Relaxed structures from a DFT study of Zr on In's site in In2O3 (Ia-3)

They can include metastable forms and reference structures, such as a clean host or a free molecule. Learned potentials proposed many of the starting structures, and made any amorphous part.

A periodic cell (In31O48Zr, charge +1), relaxed in r2SCAN:
80
Lattice="0 0 -10.1568 0 10.1568 0 10.1568 0 0" pbc="T T T"
In 2.552 2.898 -10.146
O 8.752 8.846 -9.257
O 3.668 1.347 -9.191
O 6.506 3.744 -9.187
O 1.416 6.451 -9.186
O 9.254 1.403 -8.849
O 0.966 3.669 -8.811
O 6.041 6.512 -8.821
O 4.087 8.741 -8.813
O 1.308 9.255 -8.755
O 6.451 0.973 -8.742
O 3.738 4.119 -8.728
O 8.808 6.068 -8.743
In 5.083 2.55 -7.958
In 10.152 7.598 -7.95
In 2.897 0.012 -7.605
In 7.947 0.002 -7.601
In 2.2 5.083 -7.609
In 7.27 5.089 -7.616
In 0.011 2.554 -7.261
In 5.066 7.613 -7.274
O 1.346 0.967 -6.49
O 8.817 4.115 -6.515
O 3.734 6.049 -6.5
O 9.181 8.739 -6.453
O 6.41 9.184 -6.51
O 4.118 1.431 -6.42
O 6.049 3.659 -6.424
O 0.971 6.507 -6.414
O 8.74 1.346 -6.071
O 6.496 6.421 -6.053
O 1.43 3.739 -6.04
O 3.644 8.819 -6.044
In 5.077 0 -5.081
In 2.549 2.201 -5.076
In 7.612 2.885 -5.092
In 5.077 5.078 -5.081
In 10.155 5.079 -5.081
In 2.542 7.271 -5.07
In 7.605 7.954 -5.086
In 10.156 10.156 -5.081
O 6.511 1.338 -4.117
O 3.658 3.735 -4.109
O 8.724 6.417 -4.122
O 1.414 8.809 -4.091
O 3.743 0.973 -3.652
O 0.972 1.417 -3.707
O 9.183 3.649 -3.747
O 6.42 4.106 -3.662
O 4.106 6.497 -3.738
O 6.037 8.725 -3.742
O 8.808 9.189 -3.671
O 1.337 6.042 -3.647
In 5.088 2.543 -2.887
In 10.142 7.603 -2.901
In 7.954 5.073 -2.553
In 7.258 10.143 -2.556
In 2.208 10.153 -2.562
In 2.884 5.067 -2.546
In 0.001 2.558 -2.211
In 5.072 7.606 -2.205
O 8.845 0.902 -1.406
O 1.346 4.088 -1.418
O 6.416 6.038 -1.434
O 9.189 6.488 -1.35
O 3.705 9.183 -1.42
O 6.067 1.415 -1.349
O 4.113 3.644 -1.34
O 0.902 8.754 -1.313
O 8.738 3.706 -0.977
O 3.649 6.411 -0.975
O 6.487 8.809 -0.969
O 1.403 1.31 -0.904
Zr 0 0.001 -0.001
In 5.077 0 -0.003
In 7.597 2.209 -0.006
In 5.078 5.078 -0.003
In 10.155 5.078 -0.002
In 7.602 7.259 -0.015
In 2.558 7.947 0

A periodic cell (In31O48Zr, charge +1), relaxed in r2SCAN:
80
Lattice="0 0 -10.1568 0 10.1568 0 10.1568 0 0" pbc="T T T"
O 6.506 3.735 -9.186
O 1.421 6.446 -9.182
O 8.744 8.812 -9.188
O 3.598 1.283 -9.125
O 9.182 1.419 -8.819
O 0.97 3.66 -8.815
O 6.046 6.5 -8.83
O 4.076 8.736 -8.801
O 6.396 0.968 -8.733
O 3.738 4.083 -8.732
O 8.813 6.042 -8.738
O 1.362 9.237 -8.694
In 5.098 2.558 -7.95
In 10.136 7.603 -7.955
In 7.955 0 -7.62
In 2.199 5.078 -7.62
In 7.278 5.078 -7.62
Zr 2.885 10.155 -7.62
In 10.136 2.552 -7.285
In 5.098 7.598 -7.29
O 1.363 0.92 -6.545
O 8.813 4.114 -6.502
O 3.739 6.072 -6.507
O 6.395 9.188 -6.508
O 4.077 1.419 -6.44
O 6.045 3.655 -6.409
O 0.97 6.494 -6.425
O 9.181 8.737 -6.421
O 8.745 1.343 -6.052
O 1.422 3.71 -6.057
O 6.506 6.421 -6.053
O 3.597 8.872 -6.115
In 5.096 0.013 -5.07
In 2.538 2.214 -5.051
In 7.627 2.889 -5.073
In 0 5.075 -5.078
In 5.087 5.09 -5.072
In 2.529 7.269 -5.08
In 7.617 7.956 -5.075
In 10.137 10.154 -5.064
O 6.509 1.347 -4.112
O 3.662 3.747 -4.108
O 8.734 6.418 -4.113
O 1.43 8.817 -4.115
O 0.972 1.42 -3.75
O 3.741 0.967 -3.668
O 9.196 3.652 -3.739
O 6.423 4.113 -3.654
O 1.341 6.044 -3.657
O 4.103 6.519 -3.748
O 6.038 8.734 -3.745
O 8.812 9.18 -3.648
In 5.088 2.547 -2.883
In 0.001 7.612 -2.884
In 2.201 -0.001 -2.542
In 7.274 -0.001 -2.541
In 2.879 5.078 -2.541
In 7.968 5.077 -2.542
In 0.001 2.543 -2.199
In 5.088 7.609 -2.199
O 8.812 0.975 -1.435
O 1.34 4.111 -1.426
O 6.424 6.042 -1.43
O 3.741 9.188 -1.415
O 6.039 1.421 -1.339
O 4.103 3.636 -1.335
O 9.195 6.504 -1.344
O 0.971 8.735 -1.333
O 1.432 1.338 -0.968
O 8.734 3.737 -0.97
O 3.663 6.408 -0.975
O 6.509 8.808 -0.971
In 10.137 0.001 -0.019
In 7.617 2.2 -0.008
In 2.53 2.888 -0.004
In 0 5.08 -0.006
In 5.087 5.065 -0.011
In 7.626 7.266 -0.009
In 2.537 7.94 -0.033
In 5.095 10.143 -0.014

A periodic cell (In63O96Zr, charge +1), relaxed in r2SCAN:
160
Lattice="-10.1568 -10.1568 0 -10.1568 0 -10.1568 0 -10.1568 -10.1568" pbc="T T T"
O -11.565 -11.502 -19.343
O -14.271 -13.817 -18.974
O -16.58 -16.247 -18.891
In -13.041 -15.233 -17.77
In -12.357 -10.156 -17.774
In -15.242 -12.698 -17.434
In -10.177 -7.61 -17.439
O -16.58 -14.279 -16.664
O -13.894 -11.128 -16.661
O -8.792 -9.24 -16.706
O -16.244 -18.9 -16.601
O -14.271 -16.666 -16.567
O -11.121 -11.574 -16.576
O -18.901 -16.612 -16.212
O -13.814 -13.894 -16.205
O -11.565 -8.812 -16.206
In -15.226 -20.301 -15.225
In -12.691 -17.428 -15.232
In -15.233 -15.23 -15.23
In -17.779 -13.042 -15.237
In -12.699 -12.354 -15.235
In -10.172 -10.157 -15.226
In -7.624 -7.946 -15.212
O -13.814 -18.97 -14.268
O -16.659 -16.575 -14.267
O -11.581 -13.892 -14.268
O -8.726 -11.49 -14.28
O -13.81 -8.815 -14.265
O -11.124 -16.659 -13.895
O -16.209 -13.811 -13.894
O -14.267 -11.58 -13.892
O -9.189 -8.733 -13.914
O -11.128 -6.508 -13.897
O -13.893 -16.203 -13.809
O -18.978 -14.27 -13.811
O -8.817 -14.261 -13.81
O -11.498 -11.125 -13.809
O -6.424 -9.189 -13.829
In -15.231 -17.769 -13.035
In -10.159 -12.696 -13.039
In -17.437 -15.237 -12.697
In -12.35 -15.235 -12.696
In -13.043 -10.156 -12.697
In -7.963 -10.158 -12.695
In -2.885 -10.158 -12.694
In -12.356 -5.079 -12.696
In -10.158 -17.773 -12.353
In -15.233 -12.701 -12.358
In -5.082 -12.697 -12.35
In -10.161 -7.615 -12.355
O -11.498 -19.343 -11.583
O -8.817 -16.208 -11.582
O -13.893 -14.266 -11.583
O -16.581 -11.125 -11.564
O -6.421 -11.125 -11.586
O -11.505 -9.184 -11.585
O -8.821 -6.043 -11.581
O -11.124 -13.812 -11.498
O -19.346 -11.579 -11.479
O -9.19 -11.579 -11.503
O -14.283 -8.734 -11.488
O -4.111 -8.733 -11.499
O -6.053 -6.505 -11.499
O -11.128 -3.65 -11.496
O -11.581 -16.578 -11.124
O -16.66 -13.897 -11.128
O -6.507 -13.902 -11.128
O -13.815 -11.5 -11.123
O -3.653 -11.498 -11.127
O -8.739 -8.812 -11.135
O -11.586 -6.417 -11.126
In -7.629 -17.434 -10.159
In -10.157 -15.236 -10.157
In -12.691 -13.041 -10.161
In -17.781 -12.37 -10.182
In -7.622 -12.355 -10.158
In -15.226 -10.17 -10.167
In -10.164 -10.157 -10.159
In -5.082 -10.155 -10.156
In -0.016 -10.156 -10.166
In -12.7 -7.958 -10.161
In -2.543 -7.958 -10.158
In -7.624 -7.272 -10.154
In -10.162 -5.074 -10.158
In -5.077 -5.084 -10.163
In -12.701 -2.884 -10.158
O -8.729 -13.902 -9.185
O -11.592 -11.495 -9.185
O -6.507 -8.812 -9.188
O -13.814 -6.424 -9.183
O -3.656 -6.418 -9.187
O -8.743 -3.702 -9.18
O -16.726 -8.882 -9.118
O -9.189 -16.669 -8.815
O -14.271 -13.803 -8.826
O -16.243 -11.573 -8.793
O -6.052 -11.582 -8.819
O -11.144 -8.731 -8.817
O -0.966 -8.74 -8.816
O -9.192 -6.488 -8.815
O -11.499 -14.269 -8.733
O -8.824 -11.128 -8.734
O -13.929 -9.191 -8.728
O -3.737 -9.186 -8.732
O -6.423 -6.035 -8.729
O -11.502 -4.109 -8.73
O -8.791 -0.918 -8.689
In -10.161 -12.699 -7.959
In -15.22 -7.603 -7.95
In -5.084 -7.616 -7.958
In -10.176 -2.546 -7.953
In -7.962 -15.245 -7.618
Zr -17.436 -10.159 -7.618
In -12.362 -10.157 -7.617
In -7.281 -10.156 -7.619
In -7.962 -5.068 -7.618
In -2.884 -5.079 -7.622
In -10.161 -7.615 -7.277
In -5.064 -2.555 -7.285
O -13.93 -11.123 -6.508
O -8.824 -9.186 -6.501
O -11.5 -6.046 -6.503
O -1.346 -6.049 -6.505
O -6.423 -4.068 -6.501
O -9.192 -13.825 -6.42
O -11.143 -11.584 -6.418
O -6.053 -8.732 -6.417
O -4.115 -6.495 -6.419
O -9.188 -3.643 -6.42
O -8.729 -6.411 -6.051
O -3.657 -3.733 -6.051
O -6.569 -1.278 -6.118
O -6.508 -11.502 -6.049
O -11.592 -8.819 -6.05
In -12.699 -12.355 -5.075
In -10.163 -10.157 -5.076
In -5.083 -10.158 -5.081
In -7.622 -7.958 -5.078
In -2.545 -7.272 -5.078
In -10.157 -5.077 -5.078
In -5.082 -5.073 -5.077
In -0.005 -5.083 -5.077
In -7.628 -2.881 -5.075
O -8.738 -11.5 -4.1
O -6.506 -6.412 -4.108
O -1.429 -3.74 -4.108
O -9.19 -8.733 -3.732
O -3.743 -6.045 -3.653
O -6.055 -3.637 -3.748
O -4.125 -1.422 -3.747
O -11.504 -11.128 -3.65
O -6.421 -9.188 -3.65
In -10.161 -12.698 -2.88
In -5.082 -7.617 -2.885
In -7.962 -10.155 -2.541
In -7.278 -5.079 -2.54
O -3.743 -4.111 -1.425
O -6.057 -6.522 -1.331
O -8.727 -8.822 -0.956
In -5.083 -5.084 -0.001

A periodic cell (In31O48Zr, charge +1), relaxed in HSE06:
80
Lattice="0 0 -10.1568 0 10.1568 0 10.1568 0 0" pbc="T T T"
O 6.502 3.734 -9.184
O 1.42 6.446 -9.181
O 8.748 8.812 -9.185
O 3.595 1.278 -9.116
O 9.178 1.419 -8.817
O 0.971 3.665 -8.815
O 6.048 6.498 -8.826
O 4.074 8.747 -8.792
O 6.397 0.969 -8.734
O 3.735 4.08 -8.735
O 8.814 6.048 -8.738
O 1.371 9.239 -8.691
In 5.095 2.558 -7.953
In 10.143 7.609 -7.956
Zr 2.877 0 -7.621
In 7.958 -0.001 -7.62
In 2.199 5.078 -7.62
In 7.28 5.078 -7.619
In 10.144 2.546 -7.284
In 5.096 7.597 -7.287
O 1.372 0.918 -6.548
O 8.814 4.107 -6.502
O 3.736 6.075 -6.505
O 6.396 9.186 -6.506
O 4.075 1.408 -6.448
O 6.047 3.656 -6.414
O 0.972 6.49 -6.425
O 9.177 8.736 -6.423
O 8.749 1.344 -6.054
O 1.42 3.71 -6.059
O 6.503 6.421 -6.055
O 3.594 8.878 -6.125
In 5.093 0.009 -5.068
In 2.536 2.211 -5.057
In 7.624 2.887 -5.075
In -0.001 5.074 -5.078
In 5.084 5.086 -5.073
In 2.53 7.272 -5.082
In 7.617 7.954 -5.075
In 10.146 10.153 -5.073
O 6.505 1.345 -4.109
O 3.661 3.743 -4.106
O 8.737 6.419 -4.11
O 1.428 8.814 -4.11
O 0.974 1.417 -3.751
O 3.739 0.97 -3.673
O 9.19 3.654 -3.738
O 6.422 4.109 -3.656
O 1.343 6.047 -3.661
O 4.101 6.516 -3.749
O 6.043 8.738 -3.743
O 8.815 9.182 -3.656
In 5.085 2.546 -2.881
In 0.001 7.613 -2.884
In 2.201 -0.001 -2.542
In 2.881 5.078 -2.542
In 7.965 5.078 -2.542
In 7.278 10.156 -2.541
In 0.001 2.542 -2.2
In 5.085 7.61 -2.202
O 8.815 0.974 -1.427
O 1.343 4.108 -1.422
O 6.422 6.047 -1.426
O 3.739 9.185 -1.411
O 6.043 1.417 -1.34
O 4.101 3.64 -1.334
O 9.191 6.502 -1.345
O 0.974 8.738 -1.332
O 1.429 1.341 -0.973
O 8.736 3.737 -0.973
O 3.661 6.413 -0.978
O 6.504 8.81 -0.973
In 10.146 0.002 -0.009
In 7.618 2.201 -0.007
In 2.53 2.883 -0.001
In -0.001 5.082 -0.006
In 5.083 5.069 -0.01
In 7.625 7.269 -0.009
In 2.536 7.945 -0.026
In 5.093 10.146 -0.015

A periodic cell (In31O48Zr, net moment 1 μB), relaxed in HSE06:
80
Lattice="0 0 -10.1568 0 10.1568 0 10.1568 0 0" pbc="T T T"
O 6.503 3.734 -9.185
O 1.419 6.449 -9.18
O 8.752 8.812 -9.185
O 3.595 1.282 -9.12
O 9.18 1.417 -8.818
O 0.971 3.664 -8.815
O 6.047 6.5 -8.828
O 4.074 8.744 -8.797
O 6.397 0.971 -8.734
O 3.737 4.08 -8.735
O 8.811 6.045 -8.74
O 1.369 9.238 -8.69
In 5.098 2.558 -7.951
In 10.137 7.603 -7.953
Zr 2.887 -0.001 -7.62
In 7.956 -0.001 -7.62
In 2.199 5.078 -7.62
In 7.279 5.077 -7.62
In 10.137 2.552 -7.287
In 5.098 7.598 -7.289
O 1.369 0.919 -6.548
O 8.812 4.109 -6.5
O 3.737 6.076 -6.505
O 6.396 9.185 -6.505
O 4.075 1.413 -6.443
O 6.047 3.655 -6.411
O 0.971 6.49 -6.425
O 9.179 8.738 -6.422
O 8.752 1.343 -6.054
O 1.419 3.707 -6.059
O 6.504 6.421 -6.056
O 3.593 8.874 -6.122
In 5.095 0.01 -5.069
In 2.538 2.214 -5.052
In 7.627 2.887 -5.074
In 5.086 5.089 -5.072
In 10.155 5.074 -5.077
In 2.527 7.267 -5.079
In 7.617 7.954 -5.075
In 10.141 10.152 -5.066
O 6.506 1.347 -4.111
O 3.664 3.745 -4.106
O 8.736 6.419 -4.11
O 1.429 8.815 -4.112
O 0.975 1.417 -3.751
O 3.74 0.969 -3.672
O 9.193 3.655 -3.738
O 6.424 4.109 -3.657
O 1.34 6.046 -3.658
O 4.1 6.516 -3.747
O 6.042 8.736 -3.744
O 8.812 9.179 -3.651
In 5.087 2.547 -2.882
In 0 7.612 -2.882
In 7.276 -0.001 -2.541
In 2.878 5.078 -2.541
In 7.966 5.078 -2.542
In 2.201 10.156 -2.542
In 0 2.543 -2.2
In 5.088 7.608 -2.201
O 8.812 0.977 -1.431
O 1.34 4.11 -1.424
O 6.424 6.045 -1.427
O 3.741 9.186 -1.412
O 6.042 1.418 -1.34
O 4.1 3.639 -1.336
O 9.192 6.502 -1.345
O 0.974 8.739 -1.331
O 1.43 1.341 -0.972
O 8.736 3.736 -0.974
O 3.665 6.41 -0.977
O 6.506 8.809 -0.972
In 10.141 0.004 -0.017
In 7.618 2.201 -0.008
In 2.527 2.889 -0.004
In 5.086 5.066 -0.011
In 10.155 5.081 -0.005
In 7.626 7.268 -0.008
In 2.538 7.941 -0.031
In 5.095 10.146 -0.015

A periodic cell (In31O48Zr, charge +1), relaxed in DD-RSH-CAM:
80
Lattice="0 0 -10.1568 0 10.1568 0 10.1568 0 0" pbc="T T T"
O 6.495 3.731 -9.182
O 1.413 6.45 -9.18
O 8.757 8.808 -9.184
O 3.601 1.281 -9.112
O 9.175 1.414 -8.813
O 0.972 3.672 -8.811
O 6.05 6.493 -8.82
O 4.073 8.755 -8.787
O 6.401 0.971 -8.74
O 3.731 4.078 -8.742
O 8.809 6.051 -8.744
O 1.379 9.237 -8.696
In 5.095 2.558 -7.956
In 10.143 7.608 -7.957
Zr 2.88 0 -7.621
In 7.962 -0.001 -7.62
In 2.196 5.078 -7.62
In 7.279 5.078 -7.62
In 10.144 2.547 -7.283
In 5.096 7.596 -7.284
O 1.38 0.919 -6.543
O 4.074 1.399 -6.453
O 8.81 4.104 -6.496
O 3.732 6.077 -6.499
O 6.401 9.184 -6.499
O 6.049 3.662 -6.42
O 0.973 6.483 -6.429
O 9.175 8.741 -6.427
O 8.757 1.348 -6.056
O 1.413 3.705 -6.059
O 6.496 6.424 -6.057
O 3.6 8.875 -6.129
In 5.095 0.008 -5.066
In 2.536 2.209 -5.057
In 7.624 2.888 -5.075
In 5.083 5.085 -5.074
In 10.155 5.074 -5.077
In 2.528 7.269 -5.081
In 7.618 7.955 -5.075
In 10.148 10.151 -5.074
O 6.498 1.35 -4.107
O 3.666 3.738 -4.103
O 8.742 6.423 -4.108
O 1.422 8.809 -4.107
O 3.735 0.972 -3.68
O 0.976 1.411 -3.747
O 9.187 3.66 -3.734
O 6.426 4.106 -3.662
O 1.346 6.048 -3.667
O 4.099 6.509 -3.746
O 6.047 8.744 -3.739
O 8.811 9.18 -3.663
In 5.085 2.546 -2.882
In 0 7.612 -2.885
In 2.2 0 -2.542
In 7.278 -0.001 -2.541
In 2.882 5.078 -2.542
In 7.965 5.078 -2.542
In 0 2.543 -2.199
In 5.085 7.609 -2.202
O 8.812 0.976 -1.42
O 1.346 4.107 -1.416
O 6.426 6.049 -1.42
O 3.735 9.184 -1.404
O 6.047 1.411 -1.345
O 4.099 3.647 -1.338
O 9.188 6.495 -1.349
O 0.976 8.745 -1.336
O 1.423 1.346 -0.976
O 8.742 3.733 -0.976
O 3.667 6.418 -0.98
O 6.497 8.806 -0.976
In 10.148 0.004 -0.008
In 7.618 2.2 -0.007
In 2.528 2.886 -0.001
In 5.083 5.071 -0.009
In 10.154 5.082 -0.006
In 7.625 7.268 -0.008
In 2.536 7.946 -0.027
In 5.094 10.147 -0.017

A periodic cell (In31O48Zr, net moment 1 μB), relaxed in DD-RSH-CAM:
80
Lattice="0 0 -10.1568 0 10.1568 0 10.1568 0 0" pbc="T T T"
O 6.496 3.731 -9.183
O 1.412 6.453 -9.179
O 8.761 8.808 -9.184
O 3.601 1.285 -9.116
O 9.177 1.411 -8.814
O 0.972 3.671 -8.811
O 6.049 6.495 -8.823
O 4.074 8.751 -8.793
O 6.401 0.973 -8.741
O 3.732 4.078 -8.741
O 8.807 6.048 -8.746
O 1.377 9.236 -8.696
In 5.098 2.559 -7.954
In 10.137 7.602 -7.953
Zr 2.891 -0.001 -7.62
In 7.959 -0.001 -7.62
In 2.196 5.078 -7.62
In 7.277 5.077 -7.62
In 10.137 2.553 -7.286
In 5.098 7.597 -7.286
O 1.376 0.921 -6.543
O 8.807 4.107 -6.494
O 3.733 6.079 -6.499
O 6.4 9.183 -6.498
O 4.075 1.406 -6.447
O 6.049 3.661 -6.417
O 0.972 6.482 -6.429
O 9.177 8.744 -6.426
O 8.761 1.346 -6.055
O 1.413 3.703 -6.06
O 6.497 6.424 -6.058
O 3.599 8.87 -6.126
In 5.096 0.009 -5.066
In 2.538 2.213 -5.051
In 7.627 2.888 -5.074
In 5.085 5.088 -5.073
In 10.153 5.074 -5.077
In 2.525 7.264 -5.079
In 7.618 7.954 -5.075
In 10.142 10.149 -5.067
O 6.499 1.351 -4.108
O 3.67 3.74 -4.103
O 8.742 6.423 -4.107
O 1.423 8.809 -4.108
O 3.736 0.971 -3.679
O 0.977 1.411 -3.748
O 9.189 3.661 -3.734
O 6.427 4.107 -3.664
O 1.343 6.047 -3.664
O 4.098 6.509 -3.744
O 6.045 8.742 -3.739
O 8.809 9.176 -3.658
In 5.087 2.547 -2.883
In 0 7.612 -2.883
In 7.276 -0.001 -2.541
In 2.879 5.078 -2.541
In 7.966 5.077 -2.542
In 2.2 10.156 -2.542
In 0 2.544 -2.2
In 5.087 7.608 -2.2
O 8.809 0.979 -1.424
O 1.342 4.109 -1.418
O 6.428 6.048 -1.42
O 3.737 9.184 -1.405
O 6.045 1.412 -1.345
O 4.098 3.646 -1.339
O 9.189 6.495 -1.349
O 0.976 8.745 -1.334
O 1.424 1.346 -0.975
O 8.741 3.732 -0.976
O 3.67 6.415 -0.979
O 6.5 8.804 -0.975
In 10.142 0.006 -0.016
In 7.618 2.201 -0.008
In 2.525 2.892 -0.004
In 5.086 5.068 -0.011
In 10.153 5.081 -0.005
In 7.626 7.267 -0.008
In 2.538 7.942 -0.032
In 5.097 10.146 -0.017
